Trigonal TiSnS2Te2 from first principles

This crystal was modelled from ZrSnS2Te2 (P-3m1; itself made from ZrTiS4 by substitution) by replacing Zr by Ti.

How was it computed?
The geometry is from r2SCAN+rVV10 (VASP, 500 eV cutoff) under symmetry constraints. Single-point runs followed with all-electron PBEsol (Elk). Values from rev-vdW-DF2 (VASP) and LDA (GPAW) follow a separate relaxation.

Computing times, on virtual CPUs of a shared Intel Xeon server
Method | k-points | One run
r2SCAN+rVV10 (VASP) | 11×11×3 | not given
rev-vdW-DF2 (VASP) | 11×11×3 | not given
LDA (GPAW) | 11×11×3 | 2.3 min on 2 CPUs
PBEsol (Elk) | 11×11×3 | not given
HSE06 (VASP) | 6×6×2 | not given
One run is the wall time to compute the 6-atom cell from scratch, at fixed geometry with those k-points, plus any analysis of its bands, orbitals and charges, which differs between methods.

A machine-learned potential finds that this structure, once disturbed, distorts and gains at least 67 meV per atom. In a related crystal, the density of states at E_F still moved on a denser k-mesh. The formation energy's elemental references include the S8 molecule. Optical values are for the mean permittivity over polarisations, from direct transitions, broadened by 0.1 eV or more, and lack excitons, local fields and phonons. They have a k-mesh of their own (18×18×6), which can leave them a few per cent off. Free electrons have Gaussian fillings of 0.2 eV here, and an assumed damping of 0.1 eV. In tests on known metals, the reflectance of orange or red light was typically 5 points off, but up to 30 in coloured ones such as copper and gold. In tests on known crystals, the index and extinction at 193 nm were typically 0.1 off, and at times 0.6. The density of states is a broadened average over interpolated bands, and can be 20% or more from the value at the Fermi level itself.

What does the calculation predict?
Property | r2SCAN+rVV10 | rev-vdW-DF2 | LDA | PBEsol
Formation energy (eV/atom) | −0.702 | −0.653 | −0.653 | n/a
Volume per atom (Å³) | 25.62 | 24.38 | 22.56 | n/a
Reflectance at 589 nm (%) | 41.0 | 43.9 | n/a | 45.3
Refractive index at 589 nm | 3.78 | 2.71 | n/a | 3.83
Extinction coefficient at 193 nm | 2.16 | 1.95 | n/a | 2.21
Density of states at E_F (states/eV per atom) | 0.66 | 0.59 | 0.53 | 0.68

It has no band gap in r2SCAN+rVV10, and the states at the Fermi level are mainly Ti d and Te p.

Where are the atoms?
The crystal is trigonal, P-3m1 (No. 164), with a = 3.764 Å, c = 12.529 Å. Its sites are S 2d (2/3, 1/3, 0.3992); Ti 1b (0, 0, 1/2); Sn 1a (0, 0, 0); Te 2d (1/3, 2/3, 0.1508).